Relaxed structures: SiAsS

Sheets with different numbers of (001) layers were taken from layered SiAsS, stacked as in the bulk. Indices refer to the conventional cell of the ordered crystal (P-1). Each sheet stands free in vacuum, and its atoms and in-plane lattice relaxed.

A sheet of SiAsS (P-1), 1 layer, relaxed in HSE06+D3 (VASP):
6
Lattice="4.392 0.0045 0 -0.0059 5.8451 0 0 0 15.7402" pbc="T T F"
S 4.161 1.795 6.476
As 2.132 4.715 6.839
Si 0.615 0.397 7.87
Si 0.612 3.185 7.87
As 3.481 4.717 8.901
S 1.458 1.792 9.264

A sheet of SiAsS (P-1), 1 layer, relaxed in rev-vdW-DF2 (VASP):
6
Lattice="4.3066 0.0044 0 -0.006 5.9066 0 0 0 15.7402" pbc="T T F"
S 4.021 1.814 6.479
As 2.113 4.765 6.791
Si 0.603 0.402 7.87
Si 0.6 3.218 7.87
As 3.39 4.766 8.949
S 1.488 1.811 9.261

A sheet of SiAsS (P-1), 1 layer, relaxed in r2SCAN+D3(BJ) (VASP):
6
Lattice="4.3594 0.0044 0 -0.006 5.8547 0 0 0 15.7402" pbc="T T F"
S 4.104 1.798 6.481
As 2.118 4.723 6.828
Si 0.61 0.401 7.87
Si 0.607 3.187 7.87
As 3.453 4.724 8.912
S 1.473 1.795 9.259

A sheet of SiAsS (P-1), 2 layers, relaxed in HSE06+D3 (VASP):
12
Lattice="4.3947 0.0025 0 -0.0086 5.8416 0 0 0 21.1037" pbc="T T F"
S 4.181 1.857 6.347
As 2.151 4.782 6.705
Si 0.635 0.461 7.739
Si 0.63 3.255 7.734
As 3.499 4.777 8.77
S 1.491 1.863 9.119
S 0.961 5.297 11.984
As 3.348 2.385 12.333
Si 1.826 0.857 13.365
Si 1.822 3.904 13.37
As 0.301 2.378 14.399
S 2.666 5.305 14.756

A sheet of SiAsS (P-1), 2 layers, relaxed in rev-vdW-DF2 (VASP):
12
Lattice="4.3211 0.003 0 -0.0078 5.9033 0 0 0 21.1037" pbc="T T F"
S 4.047 1.869 6.471
As 2.128 4.825 6.773
Si 0.614 0.455 7.859
Si 0.612 3.285 7.851
As 3.404 4.818 8.94
S 1.519 1.875 9.234
S 0.892 5.361 11.87
As 3.328 2.42 12.163
Si 1.806 0.877 13.245
Si 1.8 3.951 13.252
As 0.283 2.41 14.331
S 2.686 5.369 14.633

A sheet of SiAsS (P-1), 2 layers, relaxed in r2SCAN+D3(BJ) (VASP):
12
Lattice="4.3704 0.0026 0 -0.0085 5.8468 0 0 0 21.1037" pbc="T T F"
S 4.121 1.852 6.446
As 2.128 4.781 6.785
Si 0.618 0.457 7.833
Si 0.615 3.251 7.825
As 3.463 4.774 8.874
S 1.498 1.859 9.205
S 0.941 5.307 11.899
As 3.346 2.395 12.23
Si 1.829 0.862 13.271
Si 1.823 3.915 13.279
As 0.31 2.385 14.318
S 2.688 5.316 14.658

A sheet of SiAsS (P-1), 4 layers, relaxed in rev-vdW-DF2 (VASP):
24
Lattice="4.3383 0.0027 0 -0.0082 5.8992 0 0 0 31.8308" pbc="T T F"
S 4.086 2.055 6.49
As 2.154 5.009 6.795
Si 0.635 0.641 7.879
Si 0.634 3.47 7.871
As 3.438 5.001 8.958
S 1.542 2.06 9.253
S 0.918 5.508 11.865
As 3.362 2.575 12.15
Si 1.834 1.038 13.23
Si 1.825 4.093 13.245
As 0.298 2.556 14.325
S 2.733 5.522 14.608
S 2.117 3.039 17.222
As 0.222 0.103 17.506
Si 3.024 1.624 18.601
Si 3.025 4.468 18.586
As 1.497 0.087 19.681
S 3.932 3.053 19.966
S 3.316 0.602 22.578
As 1.412 3.56 22.873
Si 4.223 2.021 23.952
Si 4.216 5.091 23.959
As 2.696 3.552 25.036
S 0.772 0.607 25.341

A sheet of SiAsS (P-1), 4 layers, relaxed in r2SCAN+D3(BJ) (VASP):
24
Lattice="4.381 0.0018 0 -0.0095 5.8401 0 0 0 31.8308" pbc="T T F"
S 4.127 2.036 6.391
As 2.127 4.962 6.733
Si 0.615 0.643 7.778
Si 0.61 3.434 7.771
As 3.466 4.955 8.818
S 1.494 2.044 9.151
S 0.947 5.441 11.836
As 3.359 2.537 12.16
Si 1.839 1.01 13.198
Si 1.832 4.047 13.213
As 0.312 2.521 14.252
S 2.715 5.456 14.575
S 2.181 3.018 17.256
As 0.212 0.112 17.579
Si 3.067 1.624 18.633
Si 3.064 4.427 18.618
As 1.547 0.097 19.671
S 3.949 3.033 19.995
S 3.411 0.591 22.68
As 1.43 3.52 23.013
Si 4.291 1.992 24.053
Si 4.286 5.04 24.059
As 2.769 3.512 25.098
S 0.778 0.598 25.44
